Crystal record: Co2ZnGe (P4/mmm)

The starting structure is a calculated one from the Open Quantum Materials Database.

How was it computed?
We optimised the atoms and lattice with plane-wave r2SCAN in our DFT code, keeping the symmetry. We then ran the hybrid HSE06 (our DFT code) on the result. For comparison we relaxed it with PBEsol (our DFT code) and the machine-learned potential MACE-MPA-0.

Computing times, on virtual CPUs of a shared AMD EPYC server
Method | k-points | One run
r2SCAN (our DFT code) | 12×12×6 | 28 s on 1 CPU
r2SCAN (VASP) | 12×12×6 | not given
PBEsol (our DFT code) | 12×12×6 | 24 s on 1 CPU
r2SCAN+SOC (VASP) | 12×12×6 | not given
v2-sregTM (VASP) | 12×12×6 | not given
r2SCAN+rVV10 (our DFT code) | 12×12×6 | 18 s on 1 CPU
HSE06 (our DFT code) | 11×11×6 | 51 s on 4 CPUs
HISS (our DFT code) | 11×11×6 | 30 s on 4 CPUs
MACE-MPA-0 | n/a | under 1 s on 1 CPU
PBEsol+DMFT (w2dynamics) | 12×12×6 | not given
One run is the wall time to compute the 4-atom cell from scratch, at fixed geometry with those k-points, plus any analysis of its bands, orbitals and charges, which differs between methods. DMFT's k-points and times are for primitive cells, which can have fewer atoms, and one run covers its bands and all the iterations of its loop.

The properties listed below are for a state with no moment on Co. HSE06 tends to make a metal's bands too wide and its moments too large, so a GGA is often nearer to measurement. The density of states is a broadened average over interpolated bands, and can be 20% or more from the value at the Fermi level itself.

Where are the atoms?
The crystal is tetragonal (P4/mmm). Its primitive cell in JSON:
{"lattice_angstrom": [[2.8447, 0.0, 0.0], [0.0, 2.8447, 0.0], [0.0, 0.0, 5.6744]], "species": ["Co", "Co", "Zn", "Ge"], "fractional": [[0.0, 0.0, 0.2655], [0.0, 0.0, 0.7345], [0.5, 0.5, 0.0], [0.5, 0.5, 0.5]]}

What does the calculation predict?
Formation energy (eV/atom): r2SCAN gives 0.022, PBEsol gives −0.170, MACE-MPA-0 gives −0.122
Volume per atom (Å³): r2SCAN gives 11.48, PBEsol gives 11.41, MACE-MPA-0 gives 11.86
Bulk modulus (GPa): PBEsol gives 194, MACE-MPA-0 gives 181
Density of states at E_F (states/eV per atom): r2SCAN gives 0.57, HSE06 gives 0.38, PBEsol gives 0.61
Shear modulus (GPa): PBEsol gives 66, MACE-MPA-0 gives 68
Highest phonon at Γ (cm⁻¹): PBEsol gives 259, MACE-MPA-0 gives 220

It has no band gap in r2SCAN, and the states at the Fermi level are mainly Co d. It has none in HSE06 or HISS either. Dynamical mean-field theory (PBEsol+DMFT in w2dynamics; U = 7.3 eV and J = 0.88 eV on Co d) describes the paramagnet at 600 K. Such results depend on U and J. The paramagnet is a Fermi liquid. It has a mass enhancement of 1.5 and no large unscreened d moment.

What is known of its stability?
At 0 K, PBEsol finds no imaginary vibration at the zone centre. In r2SCAN it is unstable against its elements.